Relaxed structures: InGeSbSe4

Shear strain was applied to InGeSbSe4 between [11-20] and [0001]. The strain is the decrease of the right angle between them, in hundredths of a radian. Only the atoms relaxed in the strained cells.

InGeSbSe4 (R3m), relaxed in r2SCAN+rVV10 (our DFT code):
{"group": "R3m", "cell": {"a": 3.974, "c": 38.824}, "sites": [["Ge", "3a", 0, 0, 0.4312], ["In", "3a", 0, 0, 0.0019], ["Sb", "3a", 0, 0, 0.5734], ["Se", "3a", 0, 0, 0.1308], ["Se", "3a", 0, 0, 0.2911], ["Se", "3a", 0, 0, 0.7045], ["Se", "3a", 0, 0, 0.8672]]}

InGeSbSe4 (R3m), relaxed in rVV10 (our DFT code):
{"group": "R3m", "cell": {"a": 4.075, "c": 38.633}, "sites": [["Ge", "3a", 0, 0, 0.432], ["In", "3a", 0, 0, 0.0023], ["Sb", "3a", 0, 0, 0.5716], ["Se", "3a", 0, 0, 0.1323], ["Se", "3a", 0, 0, 0.2908], ["Se", "3a", 0, 0, 0.7063], ["Se", "3a", 0, 0, 0.8648]]}

InGeSbSe4 (R3m), relaxed in optB86b-vdW (VASP):
{"group": "R3m", "cell": {"a": 4.018, "c": 37.884}, "sites": [["Ge", "3a", 0, 0, 0.4309], ["In", "3a", 0, 0, 0.0026], ["Sb", "3a", 0, 0, 0.5719], ["Se", "3a", 0, 0, 0.1321], ["Se", "3a", 0, 0, 0.291], ["Se", "3a", 0, 0, 0.7072], ["Se", "3a", 0, 0, 0.8643]]}

InGeSbSe4 (R3m), relaxed in optB88-vdW (SIESTA):
{"group": "R3m", "cell": {"a": 4.076, "c": 38.875}, "sites": [["Ge", "3a", 0, 0, 0.4317], ["In", "3a", 0, 0, 0.0022], ["Sb", "3a", 0, 0, 0.5721], ["Se", "3a", 0, 0, 0.1322], ["Se", "3a", 0, 0, 0.291], ["Se", "3a", 0, 0, 0.7057], ["Se", "3a", 0, 0, 0.8651]]}

InGeSbSe4 (R3m), +2.25% shear strain between [11-20] and [0001], relaxed in r2SCAN+rVV10 (our DFT code):
7
Lattice="1.987 0.0229 3.4416 1.987 0.0229 -3.4416 -1.845 12.9181 1.1472" pbc="T T T"
Ge 2.028 3.819 -1.151
In -0.004 0.077 0
Se 0.029 5.075 -0.003
Se 0.105 11.299 0.002
Se 1.975 1.494 1.146
Se 2.119 7.807 1.15
Sb 0.136 9.32 2.297

InGeSbSe4 (R3m), +2.25% shear strain between [11-20] and [0001], relaxed in rVV10 (our DFT code):
7
Lattice="2.0375 0.0228 3.529 2.0375 0.0228 -3.529 -1.8919 12.8541 1.1763" pbc="T T T"
Ge 2.092 3.833 -1.179
In -0.003 0.09 0.001
Se 0.042 5.11 -0.003
Se 0.099 11.231 0.001
Se 2.028 1.553 1.175
Se 2.161 7.677 1.179
Sb 0.13 9.205 2.356

InGeSbSe4 (R3m), +2.25% shear strain between [11-20] and [0001], relaxed in optB88-vdW (SIESTA):
7
Lattice="2.0377 0.023 3.5294 2.0377 0.023 -3.5294 -1.8921 12.9324 1.1765" pbc="T T T"
Ge 2.09 3.847 -1.178
In -0.006 0.085 0
Se 0.042 5.139 -0.002
Se 0.103 11.309 0
Se 2.025 1.538 1.175
Se 2.166 7.736 1.178
Sb 0.13 9.28 2.355

InGeSbSe4 (R3m), +4.5% shear strain between [11-20] and [0001], relaxed in r2SCAN+rVV10 (our DFT code):
7
Lattice="1.987 0.0459 3.4416 1.987 0.0459 -3.4416 -1.7031 12.8952 1.1472" pbc="T T T"
Ge 2.062 3.836 -1.16
In -0.007 0.08 0.002
Se 0.051 5.067 -0.013
Se 0.212 11.298 0.005
Se 1.964 1.519 1.144
Se 2.255 7.835 1.158
Sb 0.275 9.326 2.306

InGeSbSe4 (R3m), +4.5% shear strain between [11-20] and [0001], relaxed in rVV10 (our DFT code):
7
Lattice="2.0375 0.0456 3.529 2.0375 0.0456 -3.529 -1.7464 12.8313 1.1763" pbc="T T T"
Ge 2.143 3.855 -1.184
In -0.005 0.092 0.003
Se 0.081 5.107 -0.008
Se 0.2 11.225 0.001
Se 2.02 1.577 1.172
Se 2.287 7.702 1.183
Sb 0.26 9.209 2.362

InGeSbSe4 (R3m), +4.5% shear strain between [11-20] and [0001], relaxed in optB88-vdW (SIESTA):
7
Lattice="2.0377 0.0459 3.5294 2.0377 0.0459 -3.5294 -1.7466 12.9095 1.1765" pbc="T T T"
Ge 2.137 3.87 -1.181
In -0.008 0.086 0.001
Se 0.077 5.136 -0.005
Se 0.21 11.303 0.003
Se 2.016 1.56 1.172
Se 2.294 7.764 1.181
Sb 0.26 9.285 2.358

InGeSbSe4 (R3m), +6.75% shear strain between [11-20] and [0001], relaxed in r2SCAN+rVV10 (our DFT code):
7
Lattice="1.987 0.0688 3.4416 1.987 0.0688 -3.4416 -1.5612 12.8723 1.1472" pbc="T T T"
Ge 2.082 3.846 -1.182
In -0.008 0.086 0.004
Se 0.059 5.05 -0.034
Se 0.328 11.296 0.014
Se 1.955 1.547 1.14
Se 2.399 7.868 1.175
Sb 0.423 9.336 2.324

InGeSbSe4 (R3m), +6.75% shear strain between [11-20] and [0001], relaxed in rVV10 (our DFT code):
7
Lattice="2.0375 0.0684 3.529 2.0375 0.0684 -3.529 -1.6009 12.8085 1.1763" pbc="T T T"
Ge 2.188 3.876 -1.194
In -0.004 0.096 0.006
Se 0.115 5.1 -0.018
Se 0.304 11.215 0.004
Se 2.013 1.602 1.167
Se 2.415 7.73 1.192
Sb 0.393 9.216 2.372

InGeSbSe4 (R3m), +6.75% shear strain between [11-20] and [0001], relaxed in optB86b-vdW (VASP):
7
Lattice="2.0087 0.0671 3.4792 2.0087 0.0671 -3.4792 -1.5782 12.5616 1.1597" pbc="T T T"
Ge 2.138 3.757 -1.178
In -0.003 0.104 0.003
Se 0.098 4.989 -0.02
Se 0.317 11.011 0.006
Se 1.992 1.607 1.15
Se 2.387 7.569 1.177
Sb 0.388 9.053 2.34

InGeSbSe4 (R3m), +6.75% shear strain between [11-20] and [0001], relaxed in optB88-vdW (SIESTA):
7
Lattice="2.0377 0.0689 3.5294 2.0377 0.0689 -3.5294 -1.601 12.8865 1.1765" pbc="T T T"
Ge 2.181 3.887 -1.188
In 4.058 0.226 -0.002
Se 0.108 5.125 -0.013
Se 0.321 11.297 0.006
Se 1.998 1.584 1.163
Se 2.433 7.797 1.193
Sb 0.4 9.295 2.37
